Relaxed structures: MgAl2O4

In MgAl2O4, one Mg atom in 8 was replaced by Sr or Lu. All runs used one cell of 56 atoms, in which the atoms and the lattice relaxed.

MgAl2O4 (Fd-3m), relaxed in r2SCAN+rVV10:
{"group": "Fd-3m", "origin": 2, "cell": {"a": 8.071}, "sites": [["Al", "16c", 0, 0, 0], ["Mg", "8b", 0.125, 0.125, 0.625], ["O", "32e", 0.0135, 0.0135, 0.2365]]}

Sr substituting for Mg in MgAl2O4 (Fd-3m), 1 in 8, relaxed in r2SCAN:
{"group": "P-43m", "cell": {"a": 8.159}, "sites": [["Al", "4e", 0.1234, 0.1234, 0.8766], ["Al", "12i", 0.1196, 0.3707, 0.6293], ["Mg", "3d", 0, 0, 0.5], ["Mg", "4e", 0.2482, 0.2482, 0.2482], ["O", "4e", 0.1107, 0.1107, 0.1107], ["O", "4e", 0.3451, 0.3451, 0.6549], ["O", "12i", 0.113, 0.3894, 0.3894], ["O", "12i", 0.1338, 0.1338, 0.6417], ["Sr", "1b", 0.5, 0.5, 0.5]]}

Sr substituting for Mg in MgAl2O4 (Fd-3m), 1 in 8, relaxed in PBEsol:
{"group": "P-43m", "cell": {"a": 8.177}, "sites": [["Al", "4e", 0.1235, 0.1235, 0.8765], ["Al", "12i", 0.1198, 0.3709, 0.6291], ["Mg", "3d", 0, 0, 0.5], ["Mg", "4e", 0.2483, 0.2483, 0.2483], ["O", "4e", 0.1108, 0.1108, 0.1108], ["O", "4e", 0.3457, 0.3457, 0.6543], ["O", "12i", 0.1131, 0.3894, 0.3894], ["O", "12i", 0.134, 0.134, 0.6415], ["Sr", "1b", 0.5, 0.5, 0.5]]}

Sr substituting for Mg in MgAl2O4 (Fd-3m), 1 in 8, relaxed in r2SCAN+rVV10:
{"group": "P-43m", "cell": {"a": 8.145}, "sites": [["Al", "4e", 0.1234, 0.1234, 0.8766], ["Al", "12i", 0.1196, 0.3708, 0.6292], ["Mg", "3d", 0, 0, 0.5], ["Mg", "4e", 0.2483, 0.2483, 0.2483], ["O", "4e", 0.1108, 0.1108, 0.1108], ["O", "4e", 0.3451, 0.3451, 0.6549], ["O", "12i", 0.1132, 0.3894, 0.3894], ["O", "12i", 0.1337, 0.1337, 0.6416], ["Sr", "1b", 0.5, 0.5, 0.5]]}

Lu substituting for Mg in MgAl2O4 (Fd-3m), 1 in 8, spin-polarized, relaxed in r2SCAN:
{"group": "P-43m", "cell": {"a": 8.158}, "sites": [["Al", "4e", 0.1241, 0.1241, 0.8759], ["Al", "12i", 0.1197, 0.3725, 0.6275], ["Lu", "1b", 0.5, 0.5, 0.5], ["Mg", "3d", 0, 0, 0.5], ["Mg", "4e", 0.2482, 0.2482, 0.2482], ["O", "4e", 0.1107, 0.1107, 0.1107], ["O", "4e", 0.3549, 0.3549, 0.6451], ["O", "12i", 0.113, 0.3896, 0.3896], ["O", "12i", 0.1375, 0.1375, 0.64]]}

Lu substituting for Mg in MgAl2O4 (Fd-3m), 1 in 8, spin-polarized, relaxed in PBEsol:
{"group": "P-43m", "cell": {"a": 8.177}, "sites": [["Al", "4e", 0.1241, 0.1241, 0.8759], ["Al", "12i", 0.1197, 0.3727, 0.6273], ["Lu", "1b", 0.5, 0.5, 0.5], ["Mg", "3d", 0, 0, 0.5], ["Mg", "4e", 0.2483, 0.2483, 0.2483], ["O", "4e", 0.1107, 0.1107, 0.1107], ["O", "4e", 0.3554, 0.3554, 0.6446], ["O", "12i", 0.1131, 0.3895, 0.3895], ["O", "12i", 0.1376, 0.1376, 0.6397]]}

Lu substituting for Mg in MgAl2O4 (Fd-3m), 1 in 8, spin-polarized, relaxed in r2SCAN+rVV10:
{"group": "P-43m", "cell": {"a": 8.143}, "sites": [["Al", "4e", 0.1241, 0.1241, 0.8759], ["Al", "12i", 0.1197, 0.3725, 0.6275], ["Lu", "1b", 0.5, 0.5, 0.5], ["Mg", "3d", 0, 0, 0.5], ["Mg", "4e", 0.2482, 0.2482, 0.2482], ["O", "4e", 0.1107, 0.1107, 0.1107], ["O", "4e", 0.3548, 0.3548, 0.6452], ["O", "12i", 0.1131, 0.3895, 0.3895], ["O", "12i", 0.1374, 0.1374, 0.6399]]}
